Relaxed structures from a DFT study of interstitial Ru in AlF3 (R-3c)

They can include metastable forms and reference structures, such as a clean host or a free molecule. Learned potentials proposed many of the starting structures, and made any amorphous part.

A periodic cell (Al16F48Ru, charge +2), relaxed in r2SCAN:
65
Lattice="-4.884 -8.4593 0 -9.768 0 0 -4.884 -2.8198 -8.323" pbc="T T T"
Al -14.657 -11.234 -8.304
Al -17.054 -7.074 -8.3
Al -12.254 -7.076 -8.301
Al -4.887 -2.821 -8.317
F -14.168 -9.859 -7.282
F -16.108 -8.188 -7.282
F -13.693 -7.338 -7.283
F -8.758 -7.349 -7.304
F -11.76 -5.66 -7.311
F -8.793 -3.913 -7.314
F -9.351 -9.87 -7.242
F -11.233 -8.132 -7.231
F -6.88 -5.661 -7.232
F -13.643 -3.888 -7.239
F -6.313 -3.164 -7.235
F -11.204 -3.133 -7.243
Al -14.654 -8.462 -6.289
Al -9.738 -8.406 -6.279
Al -12.182 -4.286 -6.279
Al -7.394 -4.23 -6.28
F -15.59 -9.582 -5.217
F -10.755 -9.595 -5.177
F -8.297 -8.805 -5.212
F -13.213 -8.716 -5.223
F -15.154 -7.083 -5.225
F -10.17 -7.071 -5.182
F -13.241 -5.331 -5.201
F -8.336 -5.269 -5.186
F -10.809 -4.579 -5.185
F -5.86 -4.515 -5.168
F -12.7 -2.814 -5.17
F -7.772 -2.783 -5.211
Ru -4.887 -2.822 -4.347
Al -16.963 -9.755 -4.143
Al -12.381 -9.814 -4.143
Al -14.623 -5.813 -4.145
Al -9.771 -5.64 -4.135
F -11.772 -8.518 -3.091
F -6.809 -8.39 -3.12
F -13.632 -6.828 -3.123
F -8.728 -6.699 -3.119
F -11.209 -6.017 -3.12
F -6.284 -5.941 -3.098
F -4.321 -4.322 -3.076
F -9.377 -4.207 -3.121
F -6.477 -2.566 -3.085
F -11.26 -2.468 -3.089
F -8.869 -1.697 -3.113
F -3.871 -1.575 -3.086
Al -12.196 -7.065 -2.047
Al -7.325 -7.028 -2.046
Al -9.793 -2.829 -2.045
Al -4.884 -2.827 -1.807
F -8.343 -8.148 -1.054
F -12.656 -5.619 -1.059
F -8.309 -3.155 -1.061
F -13.21 -8.129 -1.009
F -10.773 -7.366 -1.012
F -5.9 -7.371 -1.002
F -7.777 -5.646 -1.011
F -5.872 -3.978 -1.001
F -10.766 -3.916 -1.017
F -3.391 -3.098 -1.001
F -10.208 -1.424 -0.999
F -5.39 -1.39 -1.009

A periodic cell (Al16F48Ru, charge +4, atomic moments summing to 2 μB), relaxed in r2SCAN:
65
Lattice="-4.884 -8.4593 0 -9.768 0 0 -4.884 -2.8198 -8.323" pbc="T T T"
Al -9.684 -11.166 -8.251
Al -17.035 -7.176 -8.256
Al -12.208 -7.049 -8.283
Al -9.901 -2.806 -8.254
Al -7.323 -4.229 -8.214
F -6.778 -5.66 -7.372
F -8.834 -3.989 -7.373
F -6.359 -3.04 -7.373
F -14.174 -9.917 -7.255
F -9.257 -9.816 -7.258
F -16.078 -8.219 -7.262
F -11.184 -8.142 -7.299
F -13.66 -7.388 -7.292
F -8.744 -7.32 -7.26
F -11.774 -5.617 -7.3
F -13.708 -3.913 -7.252
F -11.281 -3.111 -7.256
Al -14.648 -8.453 -6.239
Al -9.771 -8.46 -6.238
Al -12.202 -4.234 -6.238
F -10.823 -9.566 -5.174
F -15.631 -9.517 -5.177
F -8.359 -8.775 -5.174
F -13.229 -8.645 -5.171
F -10.31 -7.129 -5.174
F -15.086 -6.981 -5.184
F -13.085 -5.368 -5.173
F -10.711 -4.591 -5.183
F -12.634 -2.853 -5.174
F -8.325 -5.5 -5.125
F -5.716 -4.461 -5.129
F -7.914 -2.712 -5.135
Al -17.092 -9.869 -4.203
Ru -7.323 -4.229 -4.16
Al -12.263 -9.62 -4.141
Al -9.958 -5.807 -4.137
Al -14.409 -5.721 -4.138
F -6.418 -5.79 -3.204
F -9.125 -4.227 -3.215
F -6.424 -2.678 -3.21
F -6.919 -8.425 -3.127
F -11.162 -2.485 -3.127
F -3.895 -1.784 -3.129
F -11.682 -8.426 -3.03
F -13.662 -6.822 -3.032
F -8.83 -6.728 -3.017
F -11.291 -5.908 -3.04
F -4.403 -4.283 -3.019
F -8.745 -1.675 -3.026
Al -12.209 -7.051 -1.977
Al -7.343 -7.104 -2.027
Al -9.805 -2.775 -2.028
Al -4.819 -2.811 -2.024
F -5.815 -7.365 -1.117
F -10.785 -3.972 -1.113
F -5.365 -1.359 -1.115
F -13.175 -8.208 -1
F -10.721 -7.313 -1.006
F -7.727 -5.679 -1.041
F -12.725 -5.631 -1.006
F -5.867 -3.853 -1.042
F -8.376 -3.154 -1.044
F -8.138 -8.421 -0.935
F -3.286 -2.84 -0.93
F -10.547 -1.432 -0.93

A periodic cell (Al16F48Ru), relaxed in r2SCAN:
65
Lattice="-4.884 -8.4593 0 -9.768 0 0 -4.884 -2.8198 -8.323" pbc="T T T"
Al -12.205 -6.969 -8.294
Al -9.783 -2.837 -8.273
F -9.338 -9.816 -7.383
F -14.205 -9.843 -7.294
F -16.067 -8.092 -7.29
F -11.203 -8.116 -7.338
F -8.747 -7.352 -7.284
F -11.709 -5.585 -7.32
F -6.863 -5.591 -7.339
F -13.598 -3.814 -7.287
F -6.311 -3.065 -7.261
F -13.616 -7.33 -7.237
F -8.751 -3.889 -7.242
F -11.161 -3.13 -7.201
Al -9.774 -8.48 -6.308
Al -14.64 -8.447 -6.25
Al -7.259 -4.188 -6.284
Al -12.133 -4.239 -6.219
F -8.33 -8.86 -5.303
F -10.244 -7.09 -5.316
F -13.135 -5.355 -5.274
F -8.183 -5.3 -5.255
F -5.786 -4.549 -5.267
F -15.658 -9.552 -5.246
F -10.778 -9.538 -5.239
F -13.213 -8.792 -5.204
F -15.052 -7.038 -5.224
F -10.72 -4.713 -5.17
F -7.724 -2.82 -5.174
F -12.596 -2.885 -5.149
Al -17.104 -9.879 -4.21
Al -12.204 -9.839 -4.156
Al -14.515 -5.625 -4.228
Al -9.777 -5.978 -4.047
F -6.888 -8.448 -3.239
F -13.524 -6.704 -3.197
F -4.384 -4.188 -3.175
F -9.548 -3.995 -3.161
F -11.763 -8.453 -3.111
F -9.257 -7.571 -3.129
F -6.017 -6.034 -3.1
Ru -7.786 -5.025 -3.133
F -6.3 -2.459 -3.128
F -11.252 -2.369 -3.056
F -8.752 -1.659 -3.071
F -3.874 -1.724 -3.135
F -11.205 -5.961 -3.028
Al -7.615 -7.226 -2.214
Al -4.858 -2.802 -2.097
Al -12.213 -7.062 -2.046
Al -9.821 -2.694 -2.027
F -13.288 -8.119 -1.098
F -6.048 -7.414 -1.088
F -5.9 -3.872 -1.077
F -10.831 -7.412 -0.955
F -12.653 -5.642 -1.016
F -7.821 -5.503 -1.004
F -10.78 -3.868 -1.038
F -8.371 -3.054 -0.986
F -3.447 -3.149 -1.049
F -10.276 -1.37 -0.973
F -5.314 -1.419 -1.013
F -8.347 -8.187 -0.947
Al -4.93 -8.397 -0.035
Al -2.435 -4.214 -0.005

A periodic cell (Al16F48Ru, charge -2), relaxed in r2SCAN:
65
Lattice="-4.884 -8.4593 0 -9.768 0 0 -4.884 -2.8198 -8.323" pbc="T T T"
Al -9.771 -2.89 -8.294
F -11.191 -8.064 -7.395
F -13.705 -7.354 -7.351
F -11.795 -5.655 -7.364
F -6.818 -5.59 -7.371
F -9.345 -9.795 -7.347
F -16.098 -8.096 -7.311
F -8.742 -7.336 -7.347
F -13.64 -3.787 -7.266
F -11.221 -3.193 -7.326
F -8.78 -3.943 -7.234
F -6.333 -3.1 -7.225
F -14.382 -10.005 -7.111
Al -14.642 -8.429 -6.288
Al -9.822 -8.398 -6.339
Al -12.096 -4.307 -6.283
Al -7.308 -4.252 -6.253
F -8.273 -5.472 -5.413
F -10.806 -9.521 -5.272
F -13.194 -8.778 -5.261
F -8.366 -8.804 -5.314
F -10.219 -7.062 -5.26
F -13.147 -5.308 -5.281
F -15.676 -9.401 -5.166
F -15.017 -7.002 -5.244
F -10.702 -4.653 -5.209
F -5.833 -4.568 -5.243
F -12.517 -2.813 -5.204
F -7.756 -2.848 -5.165
Al -12.215 -9.832 -4.186
Al -7.358 -9.783 -4.186
Al -14.491 -5.603 -4.223
Al -9.538 -5.952 -3.984
F -6.977 -8.349 -3.167
F -13.428 -6.693 -3.25
F -4.303 -4.127 -3.228
F -9.468 -3.867 -3.187
F -6.313 -2.468 -3.162
F -3.919 -1.705 -3.184
F -11.735 -8.461 -3.124
F -9.273 -7.563 -3.067
F -8.774 -1.557 -3.117
F -11.102 -5.933 -3.045
F -5.867 -5.946 -3.013
F -11.266 -2.297 -3.048
Ru -7.647 -4.898 -2.897
Al -12.133 -7.037 -2.083
Al -4.851 -2.796 -2.112
Al -7.712 -7.08 -1.985
Al -9.81 -2.634 -2.033
F -13.239 -8.064 -1.08
F -12.615 -5.61 -1.069
F -5.754 -3.882 -1.073
F -10.779 -3.846 -1.077
F -3.395 -3.084 -1.084
F -5.383 -1.435 -1.059
F -8.334 -8.492 -1.006
F -10.772 -7.392 -0.963
F -5.97 -7.408 -1.046
F -10.316 -1.311 -0.992
F -8.437 -2.857 -0.935
Al -7.491 -4.495 -0.401
F -8.021 -6.32 -0.32
Al -4.922 -8.384 -0.006
Al -12.192 -4.186 -0.043

A periodic cell (Al16F48Ru, charge -4), relaxed in r2SCAN:
65
Lattice="-4.884 -8.4593 0 -9.768 0 0 -4.884 -2.8198 -8.323" pbc="T T T"
Al -9.858 -11.218 -8.319
Al -7.348 -7.039 -8.303
F -11.356 -3.483 -7.595
F -7.196 -5.434 -7.521
F -13.692 -7.504 -7.448
F -14.671 -9.804 -7.307
F -11.205 -8.047 -7.261
F -8.827 -7.346 -7.279
F -13.839 -3.892 -7.338
F -6.468 -3.043 -7.316
F -9.399 -9.846 -7.232
F -8.926 -3.681 -7.218
F -12.066 -5.667 -7.106
F -16.143 -7.718 -6.993
Al -7.524 -4.142 -6.313
Al -9.78 -8.43 -6.201
Al -14.684 -8.338 -6.166
Al -12.424 -4.074 -5.99
F -11.803 -2.332 -5.754
F -13.109 -8.831 -5.425
F -6.247 -4.718 -5.397
F -14.81 -6.779 -5.338
F -8.563 -5.24 -5.327
F -10.806 -9.532 -5.207
F -8.371 -8.81 -5.195
F -7.833 -2.775 -5.166
F -10.175 -7.064 -5.126
F -10.849 -4.54 -5.148
F -15.463 -9.124 -4.898
F -12.553 -6.313 -4.676
Ru -4.617 -3.567 -4.67
Al -12.291 -9.772 -4.171
Al -2.93 -1.927 -4.239
Al -9.848 -5.6 -4.126
Al -14.112 -5.789 -3.996
F -11.772 -8.383 -3.214
F -8.656 -6.562 -3.186
F -13.93 -7.488 -3.128
F -6.147 -5.907 -3.078
F -9.361 -4.132 -3.139
F -11.269 -2.456 -3.127
F -6.473 -2.329 -3.061
F -8.83 -1.667 -3.135
F -6.803 -8.346 -2.905
F -11.032 -5.937 -2.868
F -3.844 -1.182 -2.846
F -13.375 -5.506 -2.362
Al -4.732 -2.788 -2.373
Al -12.387 -7.005 -2.126
Al -7.242 -6.933 -2.112
Al -9.847 -2.722 -2.11
F -10.87 -7.608 -1.24
F -3.442 -3.365 -1.181
F -7.713 -5.48 -1.131
F -10.3 -1.318 -1.072
F -10.771 -3.822 -1.002
F -5.928 -3.78 -1.013
F -8.405 -3.04 -1.047
F -5.116 -1.534 -1.017
F -13.264 -8.086 -0.943
F -8.406 -7.853 -0.916
F -5.91 -7.199 -0.89
F -12.239 -5.883 -0.52
Al -9.924 -8.463 -0.078
Al -7.339 -4.116 -0.003

A periodic cell (Al16F48Ru, charge -3, atomic moments summing to 0.9 μB), relaxed in r2SCAN:
65
Lattice="-4.884 -8.4593 0 -9.768 0 0 -4.884 -2.8198 -8.323" pbc="T T T"
Al -12.231 -7.054 -8.316
Al -9.836 -2.829 -8.263
Al -4.916 -2.817 -8.309
Al -7.334 -7.052 -8.236
F -13.166 -3.531 -7.721
F -8.475 -3.754 -7.55
F -14.291 -9.745 -7.435
F -9.394 -9.822 -7.303
F -11.25 -8.142 -7.293
F -13.646 -7.354 -7.26
F -11.783 -5.65 -7.281
F -16.094 -8.117 -7.221
F -8.802 -7.445 -7.223
F -6.87 -5.687 -7.21
F -6.126 -3.256 -7.124
F -10.99 -3.236 -7.017
Al -14.616 -8.464 -6.194
Al -9.869 -8.492 -6.186
F -14.182 -4.782 -6.231
Al -12.34 -4.285 -6.212
Al -7.371 -4.236 -6.121
F -8.777 -5.433 -5.621
F -8.816 -2.651 -5.482
F -10.865 -9.623 -5.249
F -15.737 -9.484 -5.191
F -13.185 -8.85 -5.233
F -14.983 -7.066 -5.181
F -12.727 -2.799 -5.193
F -8.426 -8.809 -5.146
F -10.377 -7.126 -5.141
F -10.828 -4.42 -5.046
F -12.697 -5.546 -4.918
Al -14.492 -5.386 -4.476
Al -7.481 -2.006 -4.459
Al -9.856 -5.624 -4.224
Al -2.476 -1.405 -4.136
Ru -6.785 -4.353 -3.894
F -8.658 -6.634 -3.306
F -6.915 -8.456 -3.09
F -11.869 -8.358 -3.124
F -13.689 -6.498 -3.15
F -9.364 -4.251 -3.077
F -11.215 -2.466 -3.103
F -8.762 -1.793 -3.088
F -3.992 -4.038 -2.987
F -3.824 -1.621 -2.99
F -11.073 -5.987 -2.943
F -6.213 -2.239 -2.865
F -6.206 -6.092 -2.624
Al -12.333 -7.031 -2.151
Al -9.781 -2.825 -2.068
Al -7.443 -7.076 -2.03
Al -4.798 -2.81 -2.011
F -8.709 -8.023 -1.271
F -13.644 -7.906 -1.295
F -12.635 -5.6 -0.989
F -7.915 -5.632 -0.984
F -10.787 -3.891 -1.01
F -5.88 -3.944 -1.017
F -8.336 -3.161 -1.028
F -10.203 -1.464 -0.983
F -11.12 -7.556 -0.854
F -3.442 -3.094 -0.855
F -6.299 -7.591 -0.756
F -5.312 -1.501 -0.84

A periodic cell (Al16F48Ru, charge -1, atomic moments summing to 1 μB), relaxed in r2SCAN:
65
Lattice="-4.884 -8.4593 0 -9.768 0 0 -4.884 -2.8198 -8.323" pbc="T T T"
Al -12.248 -7.047 -8.287
Al -9.772 -2.827 -8.294
F -6.808 -5.589 -7.43
F -14.242 -9.858 -7.251
F -9.338 -9.828 -7.336
F -16.068 -8.09 -7.291
F -11.19 -8.101 -7.289
F -8.746 -7.4 -7.337
F -11.752 -5.601 -7.344
F -8.746 -3.871 -7.289
F -13.585 -3.795 -7.288
F -13.651 -7.279 -7.158
F -11.164 -3.126 -7.235
F -6.304 -3.114 -7.24
Al -9.772 -8.468 -6.284
Al -7.305 -4.264 -6.292
Al -14.653 -8.442 -6.229
Al -12.121 -4.229 -6.226
F -8.33 -5.507 -5.578
F -8.328 -8.829 -5.288
F -10.264 -7.105 -5.287
F -13.164 -5.315 -5.287
F -5.832 -4.609 -5.275
F -10.774 -9.566 -5.229
F -15.667 -9.517 -5.2
F -13.211 -8.813 -5.207
F -15.069 -7.055 -5.173
F -10.725 -4.688 -5.216
F -7.743 -2.859 -5.181
F -12.566 -2.838 -5.148
Al -12.208 -9.862 -4.166
Al -7.351 -9.818 -4.159
Al -14.516 -5.622 -4.216
Al -9.603 -5.962 -4.083
F -6.928 -8.377 -3.187
F -13.454 -6.697 -3.247
F -4.358 -4.153 -3.197
F -9.543 -3.884 -3.249
F -11.744 -8.479 -3.116
F -9.262 -7.584 -3.129
F -11.114 -5.96 -3.065
Ru -7.707 -4.893 -3.13
F -6.318 -2.487 -3.127
F -3.907 -1.718 -3.13
F -8.745 -1.625 -3.061
F -5.915 -5.971 -3.004
F -11.28 -2.308 -3.006
Al -7.685 -7.065 -2.175
Al -12.152 -7.047 -2.095
Al -4.878 -2.814 -2.088
Al -9.819 -2.696 -2.04
F -13.263 -8.069 -1.096
F -12.619 -5.632 -1.066
F -10.786 -3.889 -1.086
F -5.925 -3.908 -1.072
F -8.349 -8.213 -0.976
F -10.806 -7.396 -0.967
F -6.023 -7.405 -1.039
F -3.467 -3.155 -1.05
F -8.398 -3.125 -0.982
F -10.225 -1.373 -0.966
F -5.339 -1.43 -1.018
F -7.927 -5.735 -0.682
Al -4.926 -8.384 -0.027
Al -12.196 -4.222 -0.03

A periodic cell (Al16F48Ru, charge +1, atomic moments summing to 2.9 μB), relaxed in r2SCAN:
65
Lattice="-4.884 -8.4593 0 -9.768 0 0 -4.884 -2.8198 -8.323" pbc="T T T"
Al -17.089 -7.067 -8.31
Al -12.228 -7.065 -8.301
F -14.212 -9.867 -7.264
F -16.093 -8.136 -7.255
F -11.208 -8.139 -7.267
F -13.655 -7.367 -7.262
F -8.759 -7.389 -7.271
F -6.941 -5.652 -7.294
F -13.582 -3.919 -7.335
F -8.795 -3.888 -7.277
F -11.183 -3.177 -7.322
F -6.313 -3.223 -7.261
F -9.386 -9.905 -7.198
F -11.765 -5.688 -7.241
Al -12.136 -4.259 -6.28
Al -7.413 -4.271 -6.258
Al -14.639 -8.458 -6.247
Al -9.767 -8.398 -6.23
F -12.375 -2.734 -5.282
F -13.215 -8.783 -5.19
F -8.327 -8.782 -5.154
F -15.053 -7.084 -5.172
F -10.205 -7.035 -5.174
F -8.389 -5.313 -5.194
F -13.272 -5.187 -5.158
F -6.024 -4.789 -5.214
F -10.777 -4.586 -5.18
F -7.705 -2.831 -5.16
F -15.594 -9.49 -5.146
F -10.856 -9.402 -5.14
Ru -4.811 -2.877 -5.019
Al -16.995 -9.799 -4.108
Al -12.3 -9.836 -4.091
Al -14.673 -5.735 -4.103
Al -9.78 -5.643 -4.114
F -11.808 -8.46 -3.059
F -6.861 -8.432 -3.062
F -13.635 -6.734 -3.093
F -8.762 -6.722 -3.093
F -11.218 -5.968 -3.095
F -6.328 -5.988 -3.069
F -9.342 -4.229 -3.096
F -11.214 -2.49 -3.079
F -3.844 -1.751 -3.091
F -8.828 -1.734 -3.099
F -4.529 -4.256 -3.046
F -6.388 -2.457 -3.012
Al -12.201 -7.038 -2.039
Al -7.341 -7.039 -2.029
Al -9.778 -2.841 -2.039
Al -4.906 -2.81 -1.975
F -13.218 -8.094 -0.997
F -8.321 -8.134 -1.013
F -5.904 -7.37 -0.983
F -10.76 -7.348 -1.02
F -12.658 -5.635 -1.021
F -7.783 -5.639 -1.009
F -10.77 -3.918 -1.01
F -5.901 -3.904 -0.99
F -3.452 -3.159 -1.018
F -8.332 -3.148 -1.015
F -10.209 -1.417 -1.025
F -5.309 -1.378 -1.031
Al -9.762 -8.427 0.001
Al -9.773 -0.015 -0.011

A periodic cell (Al16F48Ru, charge +3, atomic moments summing to 1 μB), relaxed in r2SCAN:
65
Lattice="-4.884 -8.4593 0 -9.768 0 0 -4.884 -2.8198 -8.323" pbc="T T T"
Al -14.782 -11.255 -8.26
Al -19.447 -11.176 -8.258
Al -17.045 -7.176 -8.26
Al -12.207 -7.048 -8.292
Al -7.323 -4.229 -8.21
F -6.79 -5.666 -7.372
F -8.834 -3.975 -7.374
F -6.349 -3.048 -7.371
F -14.181 -9.901 -7.269
F -9.263 -9.819 -7.261
F -16.076 -8.212 -7.263
F -11.184 -8.137 -7.306
F -13.653 -7.392 -7.296
F -8.756 -7.336 -7.278
F -11.779 -5.619 -7.305
F -13.69 -3.914 -7.268
F -11.279 -3.115 -7.26
Al -9.781 -8.46 -6.231
Al -14.642 -8.445 -6.228
Al -12.199 -4.243 -6.23
F -10.824 -9.562 -5.198
F -15.633 -9.522 -5.185
F -8.355 -8.78 -5.184
F -13.226 -8.648 -5.162
F -10.317 -7.132 -5.168
F -15.079 -6.987 -5.2
F -13.082 -5.37 -5.166
F -10.719 -4.593 -5.203
F -12.633 -2.848 -5.183
F -8.336 -5.581 -5.082
F -5.642 -4.425 -5.081
F -7.991 -2.677 -5.08
Al -17.092 -9.869 -4.205
Al -12.269 -9.686 -4.151
Al -9.896 -5.786 -4.154
Al -14.46 -5.676 -4.152
Ru -7.314 -4.228 -4.095
F -6.38 -5.875 -3.175
F -9.221 -4.221 -3.185
F -6.367 -2.589 -3.181
F -11.706 -8.436 -3.058
F -6.904 -8.446 -3.128
F -13.66 -6.791 -3.06
F -11.265 -5.923 -3.069
F -11.186 -2.488 -3.128
F -3.884 -1.759 -3.131
F -8.838 -6.764 -2.976
F -4.367 -4.272 -2.976
F -8.769 -1.65 -2.982
Al -7.314 -7.093 -2.058
Al -9.808 -2.808 -2.06
Al -4.849 -2.79 -2.06
Al -12.208 -7.05 -2.023
F -5.808 -7.379 -1.11
F -10.802 -3.971 -1.107
F -5.355 -1.343 -1.109
F -13.177 -8.192 -1.013
F -10.733 -7.32 -1.017
F -7.711 -5.678 -1.042
F -12.71 -5.636 -1.018
F -5.875 -3.837 -1.041
F -8.385 -3.169 -1.044
F -8.123 -8.416 -0.932
F -3.3 -2.828 -0.93
F -10.549 -1.447 -0.93

A periodic cell (Al16F48Ru, charge +5, atomic moments summing to 2.9 μB), relaxed in r2SCAN:
65
Lattice="-4.884 -8.4593 0 -9.768 0 0 -4.884 -2.8198 -8.323" pbc="T T T"
Al -12.207 -7.049 -8.278
Al -9.69 -11.16 -8.243
Al -17.026 -7.175 -8.246
Al -7.323 -4.229 -8.224
Al -9.905 -2.813 -8.243
F -6.761 -5.65 -7.372
F -8.832 -4.006 -7.37
F -6.377 -3.031 -7.371
F -9.254 -9.816 -7.254
F -16.08 -8.223 -7.257
F -11.186 -8.15 -7.303
F -13.666 -7.383 -7.294
F -11.765 -5.613 -7.303
F -14.163 -9.93 -7.234
F -8.734 -7.305 -7.236
F -13.725 -3.913 -7.23
F -11.282 -3.106 -7.248
Al -9.772 -8.466 -6.247
Al -14.654 -8.45 -6.247
Al -12.197 -4.232 -6.246
F -10.858 -9.6 -5.168
F -15.63 -9.495 -5.166
F -8.384 -8.792 -5.161
F -13.236 -8.624 -5.168
F -10.33 -7.148 -5.171
F -15.097 -6.939 -5.173
F -8.245 -5.499 -5.19
F -13.06 -5.374 -5.17
F -10.668 -4.603 -5.173
F -5.762 -4.39 -5.186
F -12.611 -2.868 -5.159
F -7.96 -2.792 -5.187
Al -17.092 -9.87 -4.202
Ru -7.322 -4.233 -4.238
Al -12.266 -9.548 -4.12
Al -14.346 -5.751 -4.119
Al -10.014 -5.847 -4.12
F -9.013 -4.241 -3.253
F -6.47 -5.686 -3.249
F -6.488 -2.76 -3.249
F -6.937 -8.407 -3.126
F -8.83 -6.711 -3.051
F -4.42 -4.292 -3.052
F -11.137 -2.479 -3.125
F -3.902 -1.807 -3.127
F -8.729 -1.684 -3.06
F -11.65 -8.409 -2.998
F -13.663 -6.853 -3
F -11.317 -5.892 -3.01
Al -7.378 -7.13 -1.994
Al -4.782 -2.827 -1.992
Al -9.809 -2.731 -1.994
Al -12.207 -7.05 -1.926
F -5.828 -7.354 -1.119
F -7.739 -5.674 -1.057
F -10.77 -3.966 -1.114
F -5.866 -3.864 -1.059
F -8.367 -3.147 -1.06
F -5.367 -1.374 -1.114
F -13.172 -8.223 -0.982
F -10.706 -7.302 -0.988
F -12.739 -5.623 -0.989
F -8.156 -8.432 -0.929
F -3.268 -2.848 -0.924
F -10.547 -1.409 -0.925

A periodic cell (Al16F48Ru, charge -2), relaxed in r2SCAN:
65
Lattice="-4.884 -8.4593 0 -9.768 0 0 -4.884 -2.8198 -8.323" pbc="T T T"
Al -19.498 -11.257 -8.296
Al -17.054 -7.071 -8.298
F -14.278 -9.89 -7.396
F -13.469 -7.436 -7.264
F -6.886 -5.626 -7.285
F -9.319 -9.855 -7.233
F -16.002 -8.053 -7.225
F -11.136 -8.094 -7.195
F -8.681 -7.401 -7.201
F -13.601 -3.867 -7.235
F -8.696 -3.861 -7.188
F -6.25 -3.16 -7.242
F -11.663 -5.549 -7.045
F -11.285 -2.866 -6.934
Al -14.548 -8.518 -6.275
Al -9.73 -8.433 -6.173
Al -7.287 -4.231 -6.204
Al -12.186 -4.132 -6.092
F -13.21 -9.098 -5.314
F -5.824 -4.672 -5.267
F -15.702 -9.496 -5.16
F -10.136 -6.978 -5.182
F -8.292 -5.317 -5.156
F -7.697 -2.86 -5.182
F -10.704 -9.505 -5.12
F -8.323 -8.764 -5.122
F -14.882 -7.12 -5.138
F -13.162 -5.31 -5.138
F -10.725 -4.449 -5.072
F -12.763 -2.814 -5.038
Al -14.627 -5.644 -4.118
Al -9.74 -5.6 -4.113
Al -2.475 -1.407 -4.07
Al -7.215 -1.433 -4.038
F -12.142 -7.834 -3.757
F -6.26 -2.921 -3.394
F -6.395 -6.029 -3.211
F -4.322 -4.219 -3.187
F -6.871 -8.473 -3.063
F -8.783 -6.734 -3.092
F -9.252 -4.216 -3.087
F -11.179 -2.488 -3.087
F -8.753 -1.768 -3.103
F -11.172 -5.789 -3.049
F -3.878 -1.738 -3.009
F -13.807 -6.56 -2.854
F -6.541 -0.893 -2.457
Al -12.193 -7.028 -2.166
Al -7.34 -7.07 -2.05
Al -9.758 -2.827 -2.061
Al -4.966 -3.012 -1.956
F -5.547 -4.709 -1.153
F -10.764 -7.37 -1.147
F -8.319 -8.171 -1.034
F -13.214 -8.096 -1.043
F -5.905 -7.408 -0.998
F -7.767 -5.672 -1.04
F -10.754 -3.898 -1.026
F -8.427 -3.252 -0.98
F -3.371 -3.246 -1.045
F -10.149 -1.406 -1.007
F -12.549 -5.694 -0.943
Ru -6.522 -1.834 -0.678
Al -7.035 -4.256 -0.148
Al -4.938 -0.167 -0.019

A periodic cell (Al16F48Ru, charge -4), relaxed in r2SCAN:
65
Lattice="-4.884 -8.4593 0 -9.768 0 0 -4.884 -2.8198 -8.323" pbc="T T T"
Al -7.322 -7.081 -8.22
F -6.664 -4.878 -7.967
F -13.696 -7.766 -7.604
F -8.917 -7.602 -7.533
F -16.117 -8.388 -7.354
F -13.77 -3.901 -7.383
F -11.31 -3.299 -7.397
F -9.301 -9.933 -7.264
F -12.037 -5.763 -7.26
F -8.868 -4.026 -7.292
F -14.332 -10.091 -7.154
F -11.252 -8.145 -7.226
F -6.419 -2.764 -7.175
F -7.267 -6.357 -6.585
Al -7.278 -4.247 -6.413
Al -14.653 -8.534 -6.313
Al -9.716 -8.528 -6.255
Al -12.367 -4.215 -6.286
F -14.657 -6.86 -5.751
F -5.862 -4.564 -5.371
F -12.638 -2.71 -5.393
F -13.175 -8.813 -5.282
F -10.054 -7.03 -5.29
F -10.83 -4.685 -5.327
F -7.731 -2.802 -5.276
F -10.738 -9.515 -5.159
F -8.292 -8.789 -5.173
F -15.601 -9.476 -5.147
F -13.254 -5.145 -5.111
F -8.365 -5.024 -5.131
Al -5.019 -5.71 -4.226
Al -9.695 -5.611 -4.168
Al -7.326 -1.462 -4.214
F -6.026 -7.243 -3.944
Al -12.049 -1.387 -3.906
F -11.356 -3.071 -3.474
F -13.545 -6.693 -3.26
F -8.743 -1.838 -3.26
F -11.794 -8.513 -3.151
F -8.599 -6.705 -3.245
F -11.114 -6.099 -3.18
F -6.335 -2.55 -3.162
F -3.974 -1.854 -3.18
F -6.421 -5.304 -3.092
F -4.388 -4.268 -3.118
F -9.394 -4.273 -3.038
Al -6.868 -7.059 -2.334
Al -10.009 -2.661 -2.153
Al -12.21 -7.054 -2.131
Al -4.905 -2.916 -2.116
Ru -1.861 -0.915 -1.531
F -5.362 -6.614 -1.178
F -13.15 -8.127 -1.086
F -7.636 -5.795 -1.118
F -12.569 -5.627 -1.14
F -8.384 -3.205 -1.087
F -5.387 -1.49 -1.093
F -8.541 -8.158 -0.961
F -10.825 -7.429 -1.041
F -5.91 -3.87 -0.987
F -3.501 -3.214 -1.003
F -10.796 -3.972 -0.937
Al -5.046 -8.276 -0.289
Al -7.386 -4.343 -0.11
Al -4.985 -0.101 -0.001
